Relaxed structures: Ti4Mo3

Films of Ti4Mo3 with (010) faces were cut to different thicknesses. Each has the bulk's composition, and bare surfaces. The in-plane lattice was held at the bulk's, and all atoms relaxed.

The (010) surface of Ti4Mo3 (Cm), 4.7 Å film, relaxed in r2SCAN:
21
Lattice="7.1894 0.0003 0 -1.5705 9.9145 0 0 0 16.146" pbc="T T F"
Ti 4.867 0.496 6.542
Ti 6.33 4.849 6.608
Ti 1.865 6.321 6.606
Ti 4.837 7.686 6.607
Mo 3.329 3.524 6.728
Mo 0.548 2.008 6.842
Mo 0.569 9.057 6.847
Ti 2.814 1.385 8.073
Ti 5.534 2.7 8.073
Mo 1.23 4.226 8.073
Ti 4.085 5.44 8.073
Mo -0.281 6.907 8.073
Mo 2.753 8.327 8.073
Ti 5.477 9.815 8.073
Mo 0.548 2.008 9.304
Mo 0.569 9.057 9.299
Mo 3.329 3.524 9.418
Ti 6.33 4.849 9.538
Ti 1.865 6.321 9.54
Ti 4.837 7.686 9.539
Ti 4.867 0.496 9.604

The (010) surface of Ti4Mo3 (Cm), 4.7 Å film, relaxed in PBEsol:
21
Lattice="7.1086 -0.0013 0 -1.5552 9.8247 0 0 0 16.146" pbc="T T F"
Ti 4.811 0.5 6.566
Ti 6.251 4.791 6.614
Ti 1.849 6.26 6.618
Ti 4.779 7.619 6.621
Mo 3.314 3.463 6.747
Mo 0.577 2.001 6.819
Mo 0.506 8.987 6.828
Ti 2.774 1.344 8.073
Ti 5.507 2.67 8.073
Mo 1.21 4.186 8.073
Ti 4.046 5.413 8.073
Mo -0.274 6.849 8.073
Mo 2.69 8.262 8.073
Ti 5.406 9.729 8.073
Mo 0.577 2.001 9.327
Mo 0.506 8.987 9.318
Mo 3.314 3.463 9.399
Ti 6.251 4.791 9.532
Ti 1.849 6.26 9.528
Ti 4.779 7.619 9.525
Ti 4.811 0.5 9.58

The (010) surface of Ti4Mo3 (Cm), 6.3 Å film, relaxed in r2SCAN:
28
Lattice="7.1894 0.0003 0 -1.5705 9.9145 0 0 0 17.719" pbc="T T F"
Ti 4.889 0.582 6.512
Ti 6.298 4.727 6.498
Ti 1.939 6.287 6.549
Ti 4.872 7.671 6.535
Mo 0.584 8.9 6.632
Mo 0.361 2.314 6.682
Mo 3.277 3.418 6.697
Mo 2.643 8.378 7.932
Ti 0.01 0.036 7.997
Mo -0.233 7.015 7.962
Ti 2.685 1.343 8.085
Mo 1.319 4.1 8.086
Ti 4.141 5.379 8.104
Ti 5.539 2.705 8.178
Ti 4.754 7.662 9.541
Ti 4.926 0.422 9.615
Ti 1.899 6.3 9.634
Mo 0.534 9.058 9.633
Ti -0.775 4.994 9.722
Mo 0.552 2.058 9.757
Mo 3.428 3.42 9.787
Mo -0.424 7.271 11.037
Mo 2.491 8.376 11.022
Mo 1.369 3.943 11.087
Ti 2.724 1.33 11.17
Ti 5.657 2.714 11.184
Ti 4.103 5.539 11.207
Ti 5.512 9.684 11.221

The (010) surface of Ti4Mo3 (Cm), 6.3 Å film, relaxed in PBEsol:
28
Lattice="7.1086 -0.0013 0 -1.5552 9.8247 0 0 0 17.719" pbc="T T F"
Ti 4.834 0.643 6.53
Ti 6.215 4.618 6.516
Ti 4.821 7.606 6.51
Ti 1.869 6.205 6.553
Mo 0.345 2.248 6.704
Mo 3.332 3.378 6.75
Mo 0.594 8.868 6.651
Mo 2.616 8.325 7.932
Ti 7.091 0.017 8.007
Mo -0.235 6.947 7.956
Ti 2.645 1.322 8.12
Mo 1.293 4.06 8.1
Ti 4.079 5.359 8.058
Ti 5.484 2.679 8.255
Ti 4.707 7.591 9.464
Ti 1.867 6.235 9.599
Mo 0.515 8.972 9.619
Ti 4.857 0.447 9.661
Ti 6.313 4.929 9.712
Mo 0.543 2.034 9.763
Mo 3.394 3.413 9.787
Mo -0.432 7.16 11.015
Mo 2.554 8.29 10.969
Mo 1.372 3.956 11.068
Ti 2.647 1.293 11.166
Ti 5.599 2.694 11.209
Ti 4.057 5.556 11.189
Ti 5.437 9.53 11.203

The (010) surface of Ti4Mo3 (Cm), 7.9 Å film, relaxed in r2SCAN:
35
Lattice="7.1894 0.0003 0 -1.5705 9.9145 0 0 0 19.292" pbc="T T F"
Ti 4.855 0.51 6.513
Ti 6.319 4.85 6.526
Ti 1.913 6.331 6.599
Ti 4.843 7.689 6.58
Mo 0.627 2.045 6.694
Mo 3.257 3.541 6.686
Mo 0.532 8.974 6.766
Ti 7.132 0.032 8.02
Mo 1.248 4.097 8.04
Ti 4.111 5.394 8.044
Mo -0.247 6.995 8
Mo 2.658 8.364 8.001
Ti 2.719 1.351 8.067
Ti 5.559 2.692 8.061
Ti 4.866 0.458 9.646
Mo 0.529 2.065 9.646
Mo 3.366 3.423 9.646
Ti 6.377 4.915 9.646
Ti 1.874 6.302 9.646
Ti 4.793 7.696 9.646
Mo 0.522 9.029 9.646
Ti 2.719 1.351 11.225
Ti 5.559 2.692 11.231
Ti 4.111 5.394 11.248
Ti 7.132 0.032 11.272
Mo 1.248 4.097 11.252
Mo -0.247 6.995 11.292
Mo 2.658 8.364 11.291
Mo 0.532 8.974 12.526
Mo 0.627 2.045 12.598
Mo 3.257 3.541 12.606
Ti 1.913 6.331 12.693
Ti 4.843 7.689 12.712
Ti 4.855 0.51 12.779
Ti 6.319 4.85 12.766

The (010) surface of Ti4Mo3 (Cm), 7.9 Å film, relaxed in PBEsol:
35
Lattice="7.1086 -0.0013 0 -1.5552 9.8247 0 0 0 19.292" pbc="T T F"
Ti 4.811 0.527 6.542
Ti 6.236 4.788 6.551
Ti 1.892 6.28 6.617
Ti 4.79 7.614 6.588
Mo 3.292 3.481 6.74
Mo 0.552 2.024 6.761
Mo 0.506 8.915 6.78
Mo 1.238 4.08 8.046
Mo -0.24 6.924 8.014
Mo 2.629 8.296 8.013
Ti 5.478 9.796 8.05
Ti 2.681 1.327 8.068
Ti 5.504 2.671 8.094
Ti 4.066 5.378 8.058
Ti 4.803 0.461 9.646
Mo 0.531 2.052 9.646
Mo 3.325 3.401 9.646
Ti 6.311 4.873 9.646
Ti 1.866 6.24 9.646
Ti 4.746 7.612 9.646
Mo 0.507 8.948 9.646
Ti 2.681 1.327 11.224
Ti 5.504 2.671 11.198
Mo 1.238 4.08 11.246
Ti 4.066 5.378 11.234
Ti 5.478 9.796 11.242
Mo -0.24 6.924 11.278
Mo 2.629 8.296 11.279
Mo 0.552 2.024 12.531
Mo 0.506 8.915 12.512
Mo 3.292 3.481 12.552
Ti 6.236 4.788 12.741
Ti 1.892 6.28 12.675
Ti 4.79 7.614 12.704
Ti 4.811 0.527 12.75
